Trigonal PbGeO3 from first principles

The starting structure is that of Al2O3 (R-3c), with Al replaced by equal parts of Pb and Ge in one ordered arrangement.

How was it computed?
Structure relaxed by PBE in our DFT code. Also run on that structure: the hybrid HSE06@PBE (GPAW). Relaxed separately: the machine-learned potential MACE-MPA-0+D3(BJ) and r2SCAN+rVV10 (our DFT code).

Computing times, on virtual CPUs of a shared Intel Xeon (Granite Rapids) server
Method | k-points | One run
PBE (our DFT code) | 6×6×6 | 18 s on 1 CPU
r2SCAN+rVV10 (our DFT code) | 6×6×6 | 43 s on 1 CPU
HSE06@PBE (GPAW) | 3×3×3 | not given
MACE-MPA-0+D3(BJ) | n/a | under 1 s on 1 CPU
One run is the wall time to compute the 10-atom cell from scratch, at fixed geometry with those k-points, plus any analysis of its bands, orbitals and charges, which differs between methods.

A machine-learned potential finds that this structure, once disturbed, distorts and gains at least 37 meV per atom. Spin-orbit coupling is left out of the properties listed below, though the crystal holds Pb.

Where are the atoms?
The crystal is trigonal, R32 (No. 155, hexagonal axes), with a = 5.755 Å, c = 14.076 Å. Its sites are O 9d (0, 0.7571, 0), 9e (0, 0.4026, 1/2); Ge 6c (0, 0, 0.1022); Pb 6c (0, 0, 0.3884). Ge has 6 O at 1.97 to 2.01 Å; Pb has 3 O at 2.36 Å.

What does the calculation predict?
Property | PBE | HSE06@PBE | MACE-MPA-0+D3(BJ) | r2SCAN+rVV10
Band gap (eV) | 1.01 | 2.03 | n/a | 1.43
Formation energy (eV/atom) | −1.150 | n/a | −1.423 | −1.364
Volume per atom (Å³) | 13.46 | n/a | 13.06 | 12.77
Bulk modulus (GPa) | 127 | n/a | 134 | n/a
Harmonic-mean electron mass (m_e) | 0.577 | n/a | n/a | 0.418
Harmonic-mean hole mass (m_e) | 0.81 | n/a | n/a | 0.72
Shear modulus (GPa) | 41 | n/a | 40 | n/a
Highest TO phonon at Γ (cm⁻¹) | 650 | n/a | 649 | n/a

In PBE the gap is direct; the valence edge is mainly O p and Pb s.

What is known of its stability?
At 0 K, PBE finds it unstable, with imaginary vibration at the zone centre (down to 48i cm⁻¹).